Relaxed structures: HfTiMo2Si4

In HfTiMo2Si4, every Mo atom was replaced by V, Nb or W. Each began in the structure of HfTiMo2Si4, and the atoms and the lattice relaxed within its symmetry.

HfTiV2Si4 (Pm), relaxed in r2SCAN (VASP):
{"group": "Pm", "cell": {"a": 4.955, "b": 3.656, "c": 6.398, "beta": 90.53}, "sites": [["Hf", "1b", 0.6328, 0.5, 0.6759], ["Si", "1a", 0.6379, 0, 0.9685], ["Si", "1a", 0.8671, 0, 0.4441], ["Si", "1b", 0.1453, 0.5, 0.5386], ["Si", "1b", 0.3473, 0.5, 0.0499], ["Ti", "1b", 0.8673, 0.5, 0.1748], ["V", "1a", 0.1244, 0, 0.8226], ["V", "1a", 0.3779, 0, 0.3257]]}

HfTiV2Si4 (Pm), relaxed in PBEsol (VASP):
{"group": "Pm", "cell": {"a": 4.936, "b": 3.646, "c": 6.357, "beta": 90.59}, "sites": [["Hf", "1b", 0.6338, 0.5, 0.6762], ["Si", "1a", 0.6405, 0, 0.9689], ["Si", "1a", 0.8647, 0, 0.4432], ["Si", "1b", 0.1464, 0.5, 0.5386], ["Si", "1b", 0.3459, 0.5, 0.0501], ["Ti", "1b", 0.8674, 0.5, 0.1748], ["V", "1a", 0.1246, 0, 0.8229], ["V", "1a", 0.3767, 0, 0.3254]]}

HfTiNb2Si4 (Pm), relaxed in PBEsol (VASP):
{"group": "Pm", "cell": {"a": 5.062, "b": 3.698, "c": 6.555, "beta": 90.52}, "sites": [["Hf", "1b", 0.6282, 0.5, 0.6759], ["Nb", "1a", 0.1254, 0, 0.8239], ["Nb", "1a", 0.3755, 0, 0.3259], ["Si", "1a", 0.6447, 0, 0.9667], ["Si", "1a", 0.8624, 0, 0.4444], ["Si", "1b", 0.1364, 0.5, 0.5395], ["Si", "1b", 0.3561, 0.5, 0.048], ["Ti", "1b", 0.8712, 0.5, 0.1756]]}

HfTiW2Si4 (Pm), relaxed in r2SCAN (VASP):
{"group": "Pm", "cell": {"a": 4.886, "b": 3.948, "c": 6.158, "beta": 90.76}, "sites": [["Hf", "1b", 0.6374, 0.5, 0.6769], ["Si", "1a", 0.6377, 0, 0.9683], ["Si", "1a", 0.8659, 0, 0.4463], ["Si", "1b", 0.1438, 0.5, 0.53], ["Si", "1b", 0.3541, 0.5, 0.0571], ["Ti", "1b", 0.8636, 0.5, 0.1739], ["W", "1a", 0.1317, 0, 0.824], ["W", "1a", 0.3658, 0, 0.3235]]}

HfTiW2Si4 (Pm), relaxed in PBEsol (VASP):
{"group": "Pm", "cell": {"a": 4.875, "b": 3.964, "c": 6.091, "beta": 90.88}, "sites": [["Hf", "1b", 0.6394, 0.5, 0.6766], ["Si", "1a", 0.6411, 0, 0.9683], ["Si", "1a", 0.8641, 0, 0.4453], ["Si", "1b", 0.145, 0.5, 0.533], ["Si", "1b", 0.3504, 0.5, 0.0548], ["Ti", "1b", 0.8618, 0.5, 0.174], ["W", "1a", 0.1344, 0, 0.8243], ["W", "1a", 0.3638, 0, 0.3237]]}
